Relaxed structures: TlF

In a sheet of TlF, every Tl atom was replaced by Ag, In or Au. Each began in the structure of TlF, and the atoms and the in-plane lattice relaxed within its symmetry.

A sheet of TlF, relaxed in PBEsol (VASP):
8
Lattice="5.2075 0 0 0 5.2025 0 0 0 16.1242" pbc="T T F"
Tl 0.01 1.301 6.492
Tl 2.594 3.902 6.492
F 2.642 1.301 7.198
F 5.17 3.902 7.198
F 0.038 1.301 8.926
F 2.566 3.902 8.926
Tl 2.614 1.301 9.633
Tl 5.198 3.902 9.633

A sheet of TlF, relaxed in LDA (SIESTA):
8
Lattice="5.0928 0 0 0 5.0896 0 0 0 16.1242" pbc="T T F"
Tl 0.005 1.272 6.487
Tl 2.541 3.817 6.487
F 2.56 1.272 7.207
F 5.08 3.817 7.207
F 0.013 1.272 8.917
F 2.533 3.817 8.917
Tl 2.552 1.272 9.637
Tl 5.088 3.817 9.637

A sheet of AgF, unstable to distortion according to a learned potential, relaxed in r2SCAN (VASP):
8
Lattice="4.725 0 0 0 4.725 0 0 0 15.7452" pbc="T T F"
F 2.363 1.181 6.446
F 0 3.544 6.446
Ag 0 1.181 6.712
Ag 2.363 3.544 6.712
Ag 2.363 1.181 9.033
Ag 0 3.544 9.033
F 0 1.181 9.299
F 2.363 3.544 9.299

A sheet of AgF, unstable to distortion according to a learned potential, relaxed in LDA (SIESTA):
8
Lattice="4.4491 0 0 0 4.4488 0 0 0 15.7452" pbc="T T F"
F 2.225 1.112 6.195
F 0 3.337 6.195
Ag 0 1.112 6.893
Ag 2.225 3.337 6.893
Ag 2.225 1.112 8.852
Ag 0 3.337 8.852
F 0 1.112 9.551
F 2.225 3.337 9.551

A sheet of InF, relaxed in PBEsol (VASP):
8
Lattice="5.6335 0 0 0 4.5967 0 0 0 16.129" pbc="T T F"
In 0.026 1.149 6.493
In 2.791 3.447 6.493
F 3.402 1.149 7.386
F 5.048 3.447 7.386
F 0.586 1.149 8.743
F 2.231 3.447 8.743
In 2.843 1.149 9.636
In 5.607 3.447 9.636

A sheet of InF, relaxed in LDA (SIESTA):
8
Lattice="5.5086 0 0 0 4.4964 0 0 0 16.129" pbc="T T F"
In 0.064 1.124 6.496
In 2.691 3.372 6.496
F 3.321 1.124 7.376
F 4.942 3.372 7.376
F 0.567 1.124 8.753
F 2.187 3.372 8.753
In 2.818 1.124 9.633
In 5.445 3.372 9.633

A sheet of AuF, held on the lattice of TlF, relaxed in PBEsol (VASP):
8
Lattice="5.2105 0 0 0 5.1981 0 0 0 16.1242" pbc="T T F"
F 3.263 1.3 6.401
F 4.553 3.899 6.401
Au 1.91 1.3 7.991
Au 0.695 3.899 7.991
Au 4.516 1.3 8.133
Au 3.3 3.899 8.133
F 0.658 1.3 9.724
F 1.947 3.899 9.724

A sheet of AuF, held on the lattice of TlF, relaxed in r2SCAN (VASP):
8
Lattice="5.2269 0 0 0 5.1988 0 0 0 16.1242" pbc="T T F"
F 3.284 1.3 6.401
F 4.557 3.899 6.401
Au 1.912 1.3 7.973
Au 0.701 3.899 7.973
Au 4.526 1.3 8.151
Au 3.315 3.899 8.151
F 0.67 1.3 9.723
F 1.943 3.899 9.723

A sheet of AuF, held on the lattice of TlF, relaxed in LDA (SIESTA):
8
Lattice="5.0897 0 0 0 5.09 0 0 0 16.1242" pbc="T T F"
F 3.316 1.273 6.391
F 4.319 3.818 6.391
Au 1.861 1.273 7.842
Au 0.684 3.818 7.842
Au 4.406 1.273 8.282
Au 3.228 3.818 8.282
F 0.771 1.273 9.733
F 1.774 3.818 9.733
